Relaxed structures: GaN

In strained GaN, one N atom in 16 was replaced by C, O or Ge. All runs used one cell of 32 atoms, in which the atoms and the lattice normal to the strained plane relaxed.

GaN (I-4m2), under -2.4% of biaxial strain in the (001) plane, relaxed in PBEsol:
{"group": "I-4m2", "cell": {"a": 3.103, "c": 4.613}, "sites": [["Ga", "2c", 0, 0.5, 0.25], ["N", "2b", 0, 0, 0.5]]}

C substituting for N in GaN (I-4m2), under -2.4% of biaxial strain in the (001) plane, 1 in 16, spin-polarized, relaxed in PBEsol:
{"group": "I-42m", "cell": {"a": 8.777, "c": 9.282}, "sites": [["C", "2b", 0, 0, 0.5], ["Ga", "8i", 0.1245, 0.1245, 0.3737], ["Ga", "8i", 0.1248, 0.1248, 0.8744], ["Ga", "16j", 0.1241, 0.3741, 0.6242], ["N", "2a", 0, 0, 0], ["N", "4c", 0, 0.5, 0], ["N", "8i", 0.2491, 0.2491, 0.9998], ["N", "16j", 0.0004, 0.2515, 0.2483]]}

O substituting for N in GaN (I-4m2), under -2.4% of biaxial strain in the (001) plane, 1 in 16, relaxed in PBEsol:
{"group": "I-42m", "cell": {"a": 8.777, "c": 9.305}, "sites": [["Ga", "8i", 0.1248, 0.1248, 0.8758], ["Ga", "8i", 0.1288, 0.1288, 0.3701], ["Ga", "16j", 0.1242, 0.3752, 0.6244], ["N", "2a", 0, 0, 0], ["N", "4c", 0, 0.5, 0], ["N", "8i", 0.2489, 0.2489, 0.5003], ["N", "16j", 0.0007, 0.2502, 0.7504], ["O", "2b", 0, 0, 0.5]]}

Ge substituting for N in GaN (I-4m2), under -2.4% of biaxial strain in the (001) plane, 1 in 16, spin-polarized, relaxed in PBEsol:
{"group": "I-42m", "cell": {"a": 8.777, "c": 9.553}, "sites": [["Ga", "8i", 0.1224, 0.1224, 0.8753], ["Ga", "8i", 0.1417, 0.1417, 0.3531], ["Ga", "16j", 0.1202, 0.3727, 0.621], ["Ge", "2b", 0, 0, 0.5], ["N", "2a", 0, 0, 0], ["N", "4c", 0, 0.5, 0], ["N", "8i", 0.2459, 0.2459, 0.9993], ["N", "16j", 0.0002, 0.2574, 0.7583]]}
